Relaxed structures: Mg2SiO4

Hydrostatic pressure was applied to Mg2SiO4. The atoms and the lattice relaxed at each pressure.

Mg2SiO4 (I4/mmm), at 2.5 GPa, relaxed in PBE (Quantum ESPRESSO):
{"group": "I4/mmm", "cell": {"a": 3.484, "c": 10.695}, "sites": [["Mg", "4e", 0, 0, 0.3498], ["O", "4c", 0, 0.5, 0], ["O", "4e", 0, 0, 0.1673], ["Si", "2a", 0, 0, 0]]}

Mg2SiO4 (I4/mmm), at 5 GPa, relaxed in PBE (Quantum ESPRESSO):
{"group": "I4/mmm", "cell": {"a": 3.467, "c": 10.664}, "sites": [["Mg", "4e", 0, 0, 0.3499], ["O", "4c", 0, 0.5, 0], ["O", "4e", 0, 0, 0.1675], ["Si", "2a", 0, 0, 0]]}

Mg2SiO4 (I4/mmm), at 10 GPa, relaxed in PBE (Quantum ESPRESSO):
{"group": "I4/mmm", "cell": {"a": 3.437, "c": 10.601}, "sites": [["Mg", "4e", 0, 0, 0.35], ["O", "4c", 0, 0.5, 0], ["O", "4e", 0, 0, 0.1679], ["Si", "2a", 0, 0, 0]]}
